Relaxed structures: C6H14N4O4Te2

In C6H14N4O4Te2, every N atom was replaced by P or As. Each began in the structure of C6H14N4O4Te2, and the atoms and the lattice relaxed within its symmetry.

C6H14P4O4Te2 (P-1), relaxed in rVV10:
{"group": "P-1", "cell": {"a": 5.91, "b": 7.589, "c": 10.075, "alpha": 103.65, "beta": 104.45, "gamma": 101.87}, "sites": [["C", "2i", 0.0903, 0.5289, 0.5769], ["C", "2i", 0.4284, 0.1858, 0.8061], ["C", "2i", 0.491, 0.3368, 0.2868], ["H", "2i", 0.1251, 0.6565, 0.1167], ["H", "2i", 0.2141, 0.1126, 0.5398], ["H", "2i", 0.2618, 0.7144, 0.9473], ["H", "2i", 0.3207, 0.3321, 0.3119], ["H", "2i", 0.4075, 0.7165, 0.3824], ["H", "2i", 0.4783, 0.5663, 0.776], ["H", "2i", 0.4926, 0.1957, 0.2284], ["O", "2i", 0.0311, 0.5135, 0.6821], ["O", "2i", 0.3168, 0.596, 0.5743], ["P", "2i", 0.321, 0.6325, 0.0604], ["P", "2i", 0.4464, 0.1152, 0.6271], ["Te", "2i", 0.1368, 0.0567, 0.858]]}

C6H14As4O4Te2 (P-1), relaxed in rVV10:
{"group": "P-1", "cell": {"a": 5.908, "b": 7.834, "c": 10.357, "alpha": 73.77, "beta": 74.16, "gamma": 79.85}, "sites": [["As", "2i", 0.1928, 0.1059, 0.3668], ["As", "2i", 0.2647, 0.3659, 0.0477], ["C", "2i", 0.1874, 0.6564, 0.2981], ["C", "2i", 0.4001, 0.1763, 0.1815], ["C", "2i", 0.48, 0.5307, 0.4258], ["H", "2i", 0.0059, 0.3279, 0.6777], ["H", "2i", 0.0078, 0.3119, 0.0986], ["H", "2i", 0.0359, 0.2844, 0.3688], ["H", "2i", 0.2585, 0.7845, 0.2437], ["H", "2i", 0.2601, 0.5593, 0.2352], ["H", "2i", 0.3315, 0.2766, 0.9257], ["H", "2i", 0.3531, 0.1356, 0.4519], ["O", "2i", 0.2514, 0.5911, 0.4315], ["O", "2i", 0.3649, 0.4761, 0.6785], ["Te", "2i", 0.2686, 0.9458, 0.8687]]}
